Relaxed structures: Sb2TeSe2

In Sb2TeSe2, every Sb atom was replaced by In or Bi. Each began in the structure of Sb2TeSe2, and the atoms and the lattice relaxed within its symmetry.

Bi2TeSe2 (C2/m), relaxed in r2SCAN+D3(BJ) (VASP):
{"group": "C2/m", "cell": {"a": 20.372, "b": 4.224, "c": 7.297, "beta": 98.1}, "sites": [["Bi", "4i", 0.1547, 0.5, 0.0499], ["Bi", "4i", 0.1575, 0, 0.5432], ["Se", "4i", 0.0808, 0.5, 0.3519], ["Se", "4i", 0.2485, 0.5, 0.7502], ["Te", "4i", 0.0671, 0, 0.8435]]}

Bi2TeSe2 (C2/m), relaxed in rev-vdW-DF2 (VASP):
{"group": "C2/m", "cell": {"a": 20.039, "b": 4.252, "c": 7.346, "beta": 98.04}, "sites": [["Bi", "4i", 0.1532, 0.5, 0.0504], ["Bi", "4i", 0.1557, 0, 0.5434], ["Se", "4i", 0.0763, 0.5, 0.3528], ["Se", "4i", 0.2484, 0.5, 0.751], ["Te", "4i", 0.063, 0, 0.8434]]}
